Computed properties of Ru3Ga (P63/mmc)

The starting structure is that of Mn3Ga (P6_3/mmc), with Mn replaced by Ru.

How was it computed?
The geometry is from PBEsol (GPAW, 550 eV cutoff) under symmetry constraints. Values from the machine-learned potential MACE-MPA-0 follow a separate relaxation.

Computing times, on virtual CPUs of a shared server
Method | k-points | One run
PBEsol (GPAW) | 8×8×9 | 2.4 min on 2 CPUs
MACE-MPA-0 | n/a | under 1 s on 1 CPU
One run is the wall time to compute the 8-atom cell from scratch, at fixed geometry with those k-points, plus any analysis of its bands, orbitals and charges, which differs between methods.

The density of states is a broadened average over interpolated bands, and can be 20% or more from the value at the Fermi level itself.

What does the calculation predict?
Method | Formation energy (eV/atom) | Volume per atom (Å³) | Bulk modulus (GPa) | Density of states at E_F (states/eV per atom)
PBEsol | 0.062 | 13.55 | n/a | 1.42
MACE-MPA-0 | 0.018 | 14.10 | 248 | n/a

It has no band gap in PBEsol, and the states at the Fermi level are mainly Ru d.

What is known of its stability?
At 0 K, MACE-MPA-0 finds no imaginary vibration in a supercell of 64 atoms. In PBEsol it is unstable against its elements.

Where are the atoms?
data_Ru3Ga
_symmetry_space_group_name_H-M 'P63/mmc'
_symmetry_Int_Tables_number 194
_cell_length_a 5.39
_cell_length_b 5.39
_cell_length_c 4.307
_cell_angle_alpha 90
_cell_angle_beta 90
_cell_angle_gamma 120
loop_
_atom_site_label
_atom_site_fract_x
_atom_site_fract_y
_atom_site_fract_z
Ga1 0.3333 0.6667 0.25
Ru1 0.3391 0.1695 0.25